Relaxed structures: OsClBr3

One point defect at a time was put into OsClBr3: Cl-on-Br antisite (site 2 of 3); Os vacancy. The perfect cell has 30 atoms. Its lattice was held, and the atoms relaxed.

A neutral Cl-on-Br antisite (site 2 of 3) in OsClBr3 (Cc), 30-atom cell, spin-polarized, relaxed in r2SCAN+rVV10:
30
Lattice="-0.3815 -7.1662 -5.1931 -0.3815 7.1662 -5.1931 10.4422 0 -5.6747" pbc="T T T"
Br 9.802 0.884 -13.568
Br 9.835 -2.614 -13.453
Os 8.045 -0.979 -13.381
Br 6.36 0.922 -13.216
Os 10.041 -6.203 -10.867
Br 8.197 -0.88 -10.892
Cl 8.393 -4.686 -10.813
Cl 8.139 2.512 -10.771
Os 6.44 0.983 -10.699
Cl 4.795 2.504 -10.653
Br 0.977 -0.896 -10.569
Br 4.748 -0.898 -10.542
Br 6.583 0.911 -8.208
Br 6.631 -2.587 -8.091
Cl 6.777 4.674 -8.139
Cl 3.188 -2.481 -7.978
Os 4.833 -0.961 -8.024
Br 3.128 0.918 -7.858
Br 3.005 4.567 -7.941
Br 4.967 -0.869 -5.535
Br 8.731 -0.932 -5.512
Br 4.985 2.621 -5.41
Br 1.392 -4.572 -5.265
Os 3.196 0.984 -5.339
Cl 1.543 2.493 -5.3
Br 1.508 -0.913 -5.188
Br 3.347 0.891 -2.854
Os 1.588 -0.974 -2.671
Cl -0.054 -2.496 -2.621
Br -0.113 0.911 -2.517

A neutral Cl-on-Br antisite (site 2 of 3) in OsClBr3 (Cc), 30-atom cell, spin-polarized, relaxed in rVV10:
30
Lattice="-0.36 -7.1615 -5.1905 -0.36 7.1615 -5.1905 10.496 0 -5.7191" pbc="T T T"
Br 9.903 0.933 -13.55
Br 9.952 -2.635 -13.519
Os 8.157 -0.978 -13.43
Br 6.391 0.919 -13.273
Os 10.133 -6.208 -10.908
Br 8.274 -0.922 -10.879
Cl 8.452 -4.636 -10.827
Cl 8.216 2.534 -10.816
Os 6.519 0.978 -10.718
Cl 4.847 2.559 -10.651
Br 4.75 -0.897 -10.608
Br 1.037 -0.943 -10.516
Br 6.653 0.961 -8.173
Cl 6.834 4.617 -8.158
Br 6.704 -2.607 -8.148
Os 4.905 -0.949 -8.057
Cl 3.23 -2.529 -7.98
Br 3.071 4.543 -7.977
Br 3.121 0.924 -7.914
Br 8.73 -0.943 -5.597
Br 5.016 -0.919 -5.507
Br 5.048 2.639 -5.454
Os 3.254 0.978 -5.36
Br 1.432 -4.545 -5.289
Cl 1.565 2.54 -5.291
Br 1.487 -0.915 -5.235
Br 3.378 0.941 -2.815
Os 1.627 -0.967 -2.68
Cl -0.046 -2.545 -2.607
Br -0.152 0.914 -2.553

A neutral Os vacancy in OsClBr3 (Cc), 30-atom cell, spin-polarized, relaxed in r2SCAN+rVV10:
29
Lattice="-0.3815 -7.1662 -5.1931 -0.3815 7.1662 -5.1931 10.4422 0 -5.6747" pbc="T T T"
Br 9.786 0.897 -13.584
Br 9.864 -2.585 -13.448
Os 8.069 -0.995 -13.399
Br 6.356 0.887 -13.227
Os 10.017 -6.208 -10.875
Br 8.157 -0.933 -10.888
Cl 8.321 -4.722 -10.847
Br 8.27 2.564 -10.77
Os 6.441 0.965 -10.702
Cl 4.825 2.507 -10.671
Br 0.903 -0.91 -10.59
Br 4.726 -0.89 -10.496
Br 6.559 0.862 -8.222
Br 6.567 -2.64 -8.142
Br 2.942 4.499 -8.125
Cl 6.778 4.649 -8.129
Br 3.094 0.744 -7.999
Os 4.778 -1.006 -7.901
Cl 3.196 -2.591 -7.788
Br 8.694 -0.943 -5.517
Br 5.089 -0.827 -5.542
Br 4.429 2.784 -5.399
Br 1.32 -4.546 -5.267
Br 1.39 -0.726 -5.167
Cl 2.292 2.827 -5.189
Os 1.666 -0.958 -2.805
Cl -0.03 -2.494 -2.65
Br 3.383 0.744 -2.658
Br -0.102 0.908 -2.526

A neutral Os vacancy in OsClBr3 (Cc), 30-atom cell, spin-polarized, relaxed in rVV10:
29
Lattice="-0.36 -7.1615 -5.1905 -0.36 7.1615 -5.1905 10.496 0 -5.7191" pbc="T T T"
Br 9.948 -2.64 -13.514
Br 9.903 0.915 -13.528
Os 8.146 -0.986 -13.417
Br 6.365 0.89 -13.311
Os 10.081 -6.22 -10.863
Br 8.284 -0.966 -10.869
Cl 8.344 -4.693 -10.819
Os 6.545 0.96 -10.774
Br 8.397 2.575 -10.841
Cl 4.925 2.578 -10.703
Br 4.767 -0.893 -10.577
Br 0.973 -0.943 -10.547
Br 6.628 -2.661 -8.195
Br 6.626 0.902 -8.222
Br 3.074 4.509 -8.181
Cl 6.837 4.589 -8.124
Br 3.103 0.792 -8.05
Os 4.82 -0.982 -7.935
Cl 3.199 -2.588 -7.801
Br 8.689 -0.976 -5.589
Br 5.113 -0.841 -5.528
Br 4.497 2.778 -5.413
Br 1.317 -4.513 -5.262
Br 1.417 -0.719 -5.217
Cl 2.31 2.828 -5.247
Os 1.697 -0.961 -2.809
Cl 0.005 -2.561 -2.651
Br 3.383 0.824 -2.63
Br -0.164 0.87 -2.506
